Cubic Zr3TaC from first principles

Zr3TaC was derived from Ti3TaN (Pm-3m) by replacing N by C, then replacing Ti by Zr.

Method
The geometry is from r2SCAN (our DFT code, 500 eV cutoff) under symmetry constraints. Values from the hybrid HSE06 (our DFT code), PBEsol (VASP) and LDA+SOC (our DFT code) follow a separate relaxation.

Computing times, on virtual CPUs of a shared Intel Xeon server
Method | k-points | One run
r2SCAN (our DFT code) | 9×9×9 | 50 s on 1 CPU
r2SCAN (VASP) | 9×9×9 | not given
PBEsol (VASP) | 9×9×9 | not given
LDA+SOC (our DFT code) | 9×9×9 | 45 s on 1 CPU
r2SCAN+D3(BJ)+SOC (our DFT code) | 9×9×9 | 74 s on 1 CPU
TM (VASP) | 9×9×9 | not given
HSE06 (our DFT code) | 7×7×7 | 43 s on 4 CPUs
HISS (our DFT code) | 7×7×7 | 45 s on 4 CPUs
One run is the wall time to compute the 5-atom cell from scratch, at fixed geometry with those k-points, plus any analysis of its bands, orbitals and charges, which differs between methods.

The formation energy's elemental references include diamond-cubic C. HSE06 tends to make a metal's bands too wide and its moments too large, so a GGA is often nearer to measurement. The density of states is a broadened average over interpolated bands, and can be 20% or more from the value at the Fermi level itself.

Structure
The crystal is cubic (Pm-3m). Its primitive cell in POSCAR format:
Zr3TaC
1.0
4.5539 0 0
0 4.5539 0
0 0 4.5539
C Zr Ta
1 3 1
Direct
0.5 0.5 0.5
0 0.5 0.5
0.5 0 0.5
0.5 0.5 0
0 0 0

Properties
Property | Method and value
Formation energy (eV/atom) | r2SCAN gives −0.232, HSE06 gives −0.217, PBEsol gives −0.177, LDA+SOC gives −0.166
Volume per atom (Å³) | r2SCAN gives 18.89, HSE06 gives 18.70, PBEsol gives 18.34, LDA+SOC gives 17.91
Bulk modulus (GPa) | HSE06 gives 157
Density of states at E_F (states/eV per atom) | r2SCAN gives 0.90, HSE06 gives 0.82, PBEsol gives 0.93, LDA+SOC gives 0.91
Shear modulus (GPa) | HSE06 gives 88
Debye temperature from elasticity (K) | HSE06 gives 407
Highest phonon at Γ (cm⁻¹) | r2SCAN gives 513, HSE06 gives 522, PBEsol gives 536, LDA+SOC gives 547

It has no band gap in r2SCAN, and the states at the Fermi level are mainly Zr d and Ta d. It has none in HSE06 or HISS either. The machine-learned potential SevenNet-l3i5 disagrees on the shear modulus, giving 48 GPa.

Stability
At 0 K, r2SCAN finds no imaginary vibration at the zone centre.